Relaxed structures: V2CoNiSi2

Films of V2CoNiSi2 with (11-20) faces were cut to different thicknesses. Each has the bulk's composition, and bare surfaces. Indices refer to the conventional cell of the ordered crystal (R-3m). The in-plane lattice was held at the bulk's, and all atoms relaxed.

V2CoNiSi2 (R-3m), spin-polarized, relaxed in PBEsol:
{"group": "R-3m", "cell": {"a": 3.782, "c": 19.451}, "sites": [["Co", "3a", 0, 0, 0], ["Ni", "3b", 0, 0, 0.5], ["Si", "6c", 0, 0, 0.3762], ["V", "6c", 0, 0, 0.1207]]}

The (11-20) surface of V2CoNiSi2 (R-3m), 3.8 Å film, spin-polarized, relaxed in r2SCAN (doubtful):
12
Lattice="6.6663 -0.1095 0 -2.1367 6.3443 0 0 0 14.8909" pbc="T T F"
V 3.442 2.311 6.319
V 1.088 3.924 6.319
Co -1.068 3.172 6.55
Si 5.501 0.733 6.605
Si -0.971 5.502 6.605
Ni 3.333 -0.055 6.653
Ni 2.265 3.117 8.238
Co 0 0 8.341
Si 0.097 2.33 8.286
Si 4.432 3.905 8.286
V 2.156 0.752 8.572
V 2.374 5.483 8.572

The (11-20) surface of V2CoNiSi2 (R-3m), 3.8 Å film, spin-polarized, relaxed in PBEsol:
12
Lattice="6.8413 0.0003 0 -2.0906 6.2074 0 0 0 14.8909" pbc="T T F"
V 3.563 2.321 6.333
V 1.188 3.887 6.333
Co -1.045 3.104 6.611
Ni 3.421 0 6.713
Si 5.526 0.847 6.74
Si -0.775 5.361 6.74
Si 0.27 2.257 8.151
Ni 2.375 3.104 8.177
Si 4.48 3.951 8.151
Co 0 0 8.28
V 2.233 0.783 8.557
V 2.518 5.425 8.557

The (11-20) surface of V2CoNiSi2 (R-3m), 5.7 Å film, spin-polarized, relaxed in PBEsol:
18
Lattice="6.8413 0.0003 0 -2.0906 6.2074 0 0 0 16.7818" pbc="T T F"
V 3.56 2.436 6.355
V 1.191 3.772 6.355
Ni 3.421 0 6.637
Co -1.045 3.104 6.614
Si 5.561 0.869 6.703
Si -0.81 5.339 6.703
Co 0 0 8.391
V 2.235 0.831 8.391
Si 0.139 2.382 8.391
Ni 2.375 3.104 8.391
Si 4.612 3.826 8.391
V 2.516 5.376 8.391
Ni 3.421 0 10.144
Si 5.561 0.869 10.078
Si -0.81 5.339 10.078
Co -1.045 3.104 10.168
V 3.56 2.436 10.427
V 1.191 3.772 10.427

The (11-20) surface of V2CoNiSi2 (R-3m), 7.6 Å film, spin-polarized, relaxed in r2SCAN:
24
Lattice="6.6663 -0.1095 0 -2.1367 6.3443 0 0 0 18.6727" pbc="T T F"
Ni 3.333 -0.055 6.444
V 3.422 2.469 6.394
V 1.108 3.765 6.394
Si 5.475 0.83 6.611
Si -0.945 5.405 6.611
Co -1.068 3.172 6.662
V 2.175 0.825 8.191
V 2.355 5.41 8.191
Co 0 0 8.329
Si 0.049 2.382 8.492
Si 4.48 3.853 8.492
Ni 2.265 3.117 8.627
Ni 3.333 -0.055 10.046
Si 5.548 0.681 10.18
Si -1.019 5.554 10.18
Co -1.068 3.172 10.344
V 3.423 2.237 10.481
V 1.106 3.997 10.481
Co 0 0 12.01
Si 0.123 2.233 12.062
Si 4.406 4.002 12.062
Ni 2.265 3.117 12.229
V 2.176 0.593 12.279
V 2.353 5.642 12.279

The (11-20) surface of V2CoNiSi2 (R-3m), 7.6 Å film, spin-polarized, relaxed in PBEsol:
24
Lattice="6.8413 0.0003 0 -2.0906 6.2074 0 0 0 18.6727" pbc="T T F"
Ni 3.421 0 6.465
V 3.561 2.519 6.466
V 1.19 3.689 6.466
Si 5.557 0.898 6.653
Co -1.045 3.104 6.706
Si -0.807 5.31 6.653
V 2.23 0.852 8.19
V 2.521 5.356 8.19
Co 0 0 8.316
Si 0.124 2.371 8.524
Si 4.626 3.837 8.524
Ni 2.375 3.104 8.655
Ni 3.421 0 10.018
Si 5.672 0.733 10.149
Si -0.921 5.475 10.149
Co -1.045 3.104 10.357
V 3.566 2.252 10.483
V 1.184 3.955 10.483
Co 0 0 11.967
Si 0.239 2.206 12.02
Si 4.512 4.002 12.02
V 2.235 0.585 12.207
Ni 2.375 3.104 12.207
V 2.516 5.623 12.207
